Relaxed structures: In5GaP5Sb

In In5GaP5Sb, one P atom in 20 (site 3 of 5) was replaced by Si or Se. All runs used one cell of 48 atoms, in which the atoms and the lattice relaxed.

In5GaP5Sb (Pmm2), relaxed in HSE06:
{"group": "Pmm2", "cell": {"a": 4.19, "b": 4.191, "c": 17.862}, "sites": [["Ga", "1d", 0.5, 0.5, 0.1758], ["In", "1a", 0, 0, 0.0226], ["In", "1a", 0, 0, 0.3286], ["In", "1a", 0, 0, 0.6576], ["In", "1d", 0.5, 0.5, 0.4931], ["In", "1d", 0.5, 0.5, 0.8225], ["P", "1b", 0, 0.5, 0.1053], ["P", "1b", 0, 0.5, 0.4108], ["P", "1b", 0, 0.5, 0.74], ["P", "1c", 0.5, 0, 0.246], ["P", "1c", 0.5, 0, 0.5753], ["Sb", "1c", 0.5, 0, 0.9225]]}

Si substituting for P (site 3 of 5) in In5GaP5Sb (Pmm2), 1 in 20, spin-polarized, relaxed in r2SCAN:
{"group": "Fmm2", "cell": {"a": 8.298, "b": 16.829, "c": 36.091}, "sites": [["Ga", "8c", 0, 0.1253, 0.3385], ["Ga", "8c", 0, 0.1263, 0.838], ["In", "8b", 0.25, 0.25, 0.0784], ["In", "8b", 0.25, 0.25, 0.2617], ["In", "8b", 0.25, 0.25, 0.4144], ["In", "8c", 0, 0.1237, 0.9959], ["In", "8c", 0, 0.1242, 0.6602], ["In", "8c", 0, 0.1245, 0.4956], ["In", "8c", 0, 0.1247, 0.16], ["In", "8d", 0.2472, 0, 0.414], ["In", "8d", 0.2498, 0, 0.2625], ["In", "8d", 0.25, 0, 0.0772], ["P", "4a", 0, 0, 0.1198], ["P", "4a", 0, 0, 0.3037], ["P", "4a", 0, 0, 0.6197], ["P", "4a", 0, 0, 0.8036], ["P", "4a", 0, 0, 0.9549], ["P", "8c", 0, 0.2486, 0.9558], ["P", "8c", 0, 0.2493, 0.3028], ["P", "8c", 0, 0.2495, 0.6206], ["P", "16e", 0.2483, 0.1254, 0.8727], ["P", "16e", 0.2497, 0.1262, 0.0381], ["Sb", "16e", 0.2499, 0.1244, 0.2121], ["Si", "4a", 0, 0, 0.4558]]}

Si substituting for P (site 3 of 5) in In5GaP5Sb (Pmm2), 1 in 20, spin-polarized, relaxed in PBEsol:
{"group": "Fmm2", "cell": {"a": 8.257, "b": 16.755, "c": 35.904}, "sites": [["Ga", "8c", 0, 0.1253, 0.1614], ["Ga", "8c", 0, 0.1264, 0.6621], ["In", "8b", 0.25, 0.25, 0.0857], ["In", "8b", 0.25, 0.25, 0.2383], ["In", "8b", 0.25, 0.25, 0.4216], ["In", "8c", 0, 0.1236, 0.5042], ["In", "8c", 0, 0.124, 0.8399], ["In", "8c", 0, 0.1246, 0.3401], ["In", "8c", 0, 0.1246, 0.0044], ["In", "8d", 0.2474, 0, 0.086], ["In", "8d", 0.2498, 0, 0.2374], ["In", "8d", 0.25, 0, 0.9229], ["P", "4a", 0, 0, 0.1961], ["P", "4a", 0, 0, 0.3804], ["P", "4a", 0, 0, 0.5452], ["P", "4a", 0, 0, 0.6963], ["P", "4a", 0, 0, 0.8805], ["P", "8c", 0, 0.2486, 0.5441], ["P", "8c", 0, 0.2492, 0.1972], ["P", "8c", 0, 0.2494, 0.8794], ["P", "16e", 0.2483, 0.1254, 0.6272], ["P", "16e", 0.2498, 0.1263, 0.462], ["Sb", "16e", 0.2498, 0.1243, 0.2879], ["Si", "4a", 0, 0, 0.0443]]}

Se substituting for P (site 3 of 5) in In5GaP5Sb (Pmm2), 1 in 20, relaxed in r2SCAN:
{"group": "Fmm2", "cell": {"a": 8.461, "b": 16.818, "c": 35.746}, "sites": [["Ga", "8c", 0, 0.1246, 0.1625], ["Ga", "8c", 0, 0.1256, 0.6627], ["In", "8b", 0.25, 0.25, 0.0863], ["In", "8b", 0.25, 0.25, 0.2384], ["In", "8b", 0.25, 0.25, 0.4203], ["In", "8c", 0, 0.1249, 0.3383], ["In", "8c", 0, 0.1249, 0.8383], ["In", "8c", 0, 0.1259, 0.5037], ["In", "8c", 0, 0.1327, 0.0007], ["In", "8d", 0.2361, 0, 0.5889], ["In", "8d", 0.2497, 0, 0.7382], ["In", "8d", 0.2497, 0, 0.9205], ["P", "4a", 0, 0, 0.1972], ["P", "4a", 0, 0, 0.3799], ["P", "4a", 0, 0, 0.5443], ["P", "4a", 0, 0, 0.697], ["P", "4a", 0, 0, 0.8799], ["P", "8c", 0, 0.2495, 0.1973], ["P", "8c", 0, 0.2496, 0.5454], ["P", "8c", 0, 0.2499, 0.8797], ["P", "16e", 0.2477, 0.125, 0.4621], ["P", "16e", 0.25, 0.126, 0.128], ["Sb", "16e", 0.2499, 0.1249, 0.7886], ["Se", "4a", 0, 0, 0.0447]]}

Se substituting for P (site 3 of 5) in In5GaP5Sb (Pmm2), 1 in 20, relaxed in PBEsol:
{"group": "Fmm2", "cell": {"a": 8.42, "b": 16.738, "c": 35.572}, "sites": [["Ga", "8c", 0, 0.1246, 0.1626], ["Ga", "8c", 0, 0.1256, 0.6627], ["In", "8b", 0.25, 0.25, 0.0863], ["In", "8b", 0.25, 0.25, 0.2383], ["In", "8b", 0.25, 0.25, 0.4203], ["In", "8c", 0, 0.1249, 0.3384], ["In", "8c", 0, 0.1249, 0.8384], ["In", "8c", 0, 0.126, 0.5036], ["In", "8c", 0, 0.1325, 0.0007], ["In", "8d", 0.236, 0, 0.5888], ["In", "8d", 0.2496, 0, 0.7381], ["In", "8d", 0.2498, 0, 0.9205], ["P", "4a", 0, 0, 0.1973], ["P", "4a", 0, 0, 0.3799], ["P", "4a", 0, 0, 0.5442], ["P", "4a", 0, 0, 0.697], ["P", "4a", 0, 0, 0.8799], ["P", "8c", 0, 0.2495, 0.1973], ["P", "8c", 0, 0.2496, 0.5455], ["P", "8c", 0, 0.2499, 0.8797], ["P", "16e", 0.2475, 0.125, 0.462], ["P", "16e", 0.2499, 0.126, 0.6281], ["Sb", "16e", 0.2499, 0.1249, 0.7886], ["Se", "4a", 0, 0, 0.0448]]}

Se substituting for P (site 3 of 5) in In5GaP5Sb (Pmm2), 1 in 20, relaxed in HSE06:
{"group": "Fmm2", "cell": {"a": 8.459, "b": 16.801, "c": 35.728}, "sites": [["Ga", "8c", 0, 0.1245, 0.1625], ["Ga", "8c", 0, 0.1259, 0.6626], ["In", "8b", 0.25, 0.25, 0.0862], ["In", "8b", 0.25, 0.25, 0.2386], ["In", "8b", 0.25, 0.25, 0.4201], ["In", "8c", 0, 0.1248, 0.8383], ["In", "8c", 0, 0.1248, 0.3383], ["In", "8c", 0, 0.1258, 0.5036], ["In", "8c", 0, 0.1326, 0.0006], ["In", "8d", 0.2361, 0, 0.5887], ["In", "8d", 0.2495, 0, 0.7384], ["In", "8d", 0.2497, 0, 0.9204], ["P", "4a", 0, 0, 0.1976], ["P", "4a", 0, 0, 0.38], ["P", "4a", 0, 0, 0.5442], ["P", "4a", 0, 0, 0.6973], ["P", "4a", 0, 0, 0.88], ["P", "8c", 0, 0.2493, 0.1977], ["P", "8c", 0, 0.2496, 0.5453], ["P", "8c", 0, 0.2499, 0.8797], ["P", "16e", 0.2477, 0.1251, 0.462], ["P", "16e", 0.25, 0.126, 0.6279], ["Sb", "16e", 0.2499, 0.1249, 0.7887], ["Se", "4a", 0, 0, 0.0446]]}
